Crystal record: Li2MgSn (P4/mmm)

Li2MgSn was modelled from LiBi (P4/mmm) by replacing 50% of the Bi by Mg in an ordered pattern, then replacing Bi by Sn.

How was it computed?
We optimised the atoms and lattice with plane-wave PBE in our DFT code, keeping the symmetry. For comparison we relaxed it with PBE+D3(BJ) (VASP).

Computing times, on virtual CPUs of a shared Intel Xeon (Granite Rapids) server
Method | k-points | One run
PBE (our DFT code) | 8×8×8 | 22 s on 1 CPU
PBE+D3(BJ) (VASP) | 8×8×8 | not given
r2SCAN (our DFT code) | 8×8×8 | 12 s on 1 CPU
One run is the wall time to compute the 4-atom cell from scratch, at fixed geometry with those k-points, plus any analysis of its bands, orbitals and charges, which differs between methods.

The cell's proportions changed by 24% as it relaxed. The density of states is a broadened average over interpolated bands, and can be 20% or more from the value at the Fermi level itself. The Fermi velocity is from interpolated bands, which at times puts it 10 to 20% too low.

Where are the atoms?
The crystal is tetragonal (P4/mmm). Its primitive cell in extended XYZ format, in Å:
4
Lattice="3.2354 -3.2354 0 3.2354 3.2354 0 0 0 3.7084" pbc="T T T"
Li 1.618 1.618 1.854
Li 1.618 -1.618 1.854
Sn 0 0 0
Mg 3.235 0 0

What does the calculation predict?
Property | PBE | PBE+D3(BJ)
Formation energy (eV/atom) | −0.284 | −0.337
Volume per atom (Å³) | 19.41 | 18.16
Bulk modulus (GPa) | 32 | n/a
Density of states at E_F (states/eV per atom) | 0.27 | 0.25
Shear modulus (GPa) | 20 | n/a
Debye temperature from elasticity (K) | 302 | n/a
Highest phonon at Γ (cm⁻¹) | 342 | 373
Mean Fermi velocity (10⁵ m/s) | 9.8 | 10.1

It has no band gap in PBE, and the states at the Fermi level are mainly Sn p. The machine-learned potential PET-OMAD-S has no result, as it relaxes the crystal to another structure.

What has been measured?
A sample of this composition has been made, with a cell that fits Fm-3m (quoted by Crystallography Open Database entry 1522680, from Z. Metallkd. 59, 414, 1968).

What is known of its stability?
At 0 K, PBE finds no imaginary vibration at the zone centre.